Relaxed structures: SnSi2CGe2

In SnSi2CGe2, a fraction x of the Sn atoms was replaced by Pb. Every composition used one cell of 12 atoms with 2 of these sites, and the atoms and the lattice relaxed.

SnPbSi4C2Ge4 (Cm), relaxed in PBEsol:
{"group": "Cm", "cell": {"a": 16.864, "b": 3.824, "c": 7.37, "beta": 102.26}, "sites": [["C", "2a", 0.0745, 0, 0.2626], ["C", "2a", 0.0876, 0, 0.8194], ["Ge", "2a", 0.2437, 0.5, 0.6705], ["Ge", "2a", 0.2574, 0.5, 0.0767], ["Ge", "2a", 0.4061, 0, 0.4604], ["Ge", "2a", 0.4357, 0, 0.9573], ["Pb", "2a", 0.1568, 0.5, 0.3146], ["Si", "2a", 0.0205, 0, 0.0059], ["Si", "2a", 0.136, 0.5, 0.8358], ["Si", "2a", 0.3289, 0, 0.6898], ["Si", "2a", 0.34, 0, 0.1478], ["Sn", "2a", 0.0129, 0, 0.5093]]}

PbSi2CGe2 (Cm), unstable to distortion according to a learned potential, relaxed in PBEsol:
{"group": "Cm", "cell": {"a": 17.116, "b": 3.607, "c": 7.908, "beta": 102.87}, "sites": [["C", "2a", 0.4054, 0.5, 0.1455], ["C", "2a", 0.4266, 0.5, 0.7605], ["Ge", "2a", 0.0719, 0.5, 0.0509], ["Ge", "2a", 0.104, 0.5, 0.5428], ["Ge", "2a", 0.2432, 0, 0.9091], ["Ge", "2a", 0.2682, 0, 0.3505], ["Pb", "2a", 0.3421, 0, 0.6931], ["Pb", "2a", 0.4752, 0.5, 0.4893], ["Si", "2a", 0.1561, 0.5, 0.8474], ["Si", "2a", 0.1761, 0.5, 0.3167], ["Si", "2a", 0.3542, 0, 0.1494], ["Si", "2a", 0.4768, 0.5, 0.9948]]}
